Relaxed structures: SrMg2In6

One point defect at a time was put into SrMg2In6: Sr vacancy; In vacancy (5-fold site). The perfect cell has 36 atoms. Its lattice was held, and the atoms relaxed.

SrMg2In6 (Immm), relaxed in r2SCAN+D3(BJ):
{"group": "Immm", "cell": {"a": 4.503, "b": 8.036, "c": 13.434}, "sites": [["In", "4h", 0, 0.1767, 0.5], ["In", "8l", 0, 0.3161, 0.3061], ["Mg", "4j", 0, 0.5, 0.1143], ["Sr", "2a", 0, 0, 0]]}

A neutral Sr vacancy in SrMg2In6 (Immm), 36-atom cell, relaxed in r2SCAN:
{"group": "Fmmm", "cell": {"a": 9.103, "b": 16.175, "c": 26.982}, "sites": [["In", "16m", 0, 0.0881, 0.2491], ["In", "16m", 0, 0.1573, 0.3458], ["In", "16m", 0, 0.1587, 0.1519], ["In", "16o", 0.2335, 0.16, 0], ["In", "32p", 0.2497, 0.0917, 0.0966], ["Mg", "16m", 0, 0.2407, 0.4427], ["Mg", "16n", 0.2482, 0, 0.3077], ["Sr", "4b", 0, 0, 0.5], ["Sr", "8f", 0.25, 0.25, 0.25]]}

A neutral Sr vacancy in SrMg2In6 (Immm), 36-atom cell, relaxed in PBEsol:
{"group": "Fmmm", "cell": {"a": 8.892, "b": 16.116, "c": 27.083}, "sites": [["In", "16m", 0, 0.0883, 0.2467], ["In", "16m", 0, 0.1568, 0.3433], ["In", "16m", 0, 0.1606, 0.1503], ["In", "16o", 0.2155, 0.1597, 0], ["In", "32p", 0.2475, 0.0911, 0.4042], ["Mg", "16m", 0, 0.2295, 0.4425], ["Mg", "16n", 0.2436, 0, 0.3082], ["Sr", "4b", 0, 0, 0.5], ["Sr", "8f", 0.25, 0.25, 0.25]]}

A neutral Sr vacancy in SrMg2In6 (Immm), 36-atom cell, relaxed in r2SCAN+D3(BJ):
{"group": "Fmmm", "cell": {"a": 9.005, "b": 16.072, "c": 26.869}, "sites": [["In", "16m", 0, 0.0882, 0.2487], ["In", "16m", 0, 0.1568, 0.3454], ["In", "16m", 0, 0.1597, 0.1519], ["In", "16o", 0.229, 0.1597, 0], ["In", "32p", 0.2491, 0.0914, 0.0963], ["Mg", "16m", 0, 0.2381, 0.4427], ["Mg", "16n", 0.2474, 0, 0.3078], ["Sr", "4b", 0, 0, 0.5], ["Sr", "8f", 0.25, 0.25, 0.25]]}
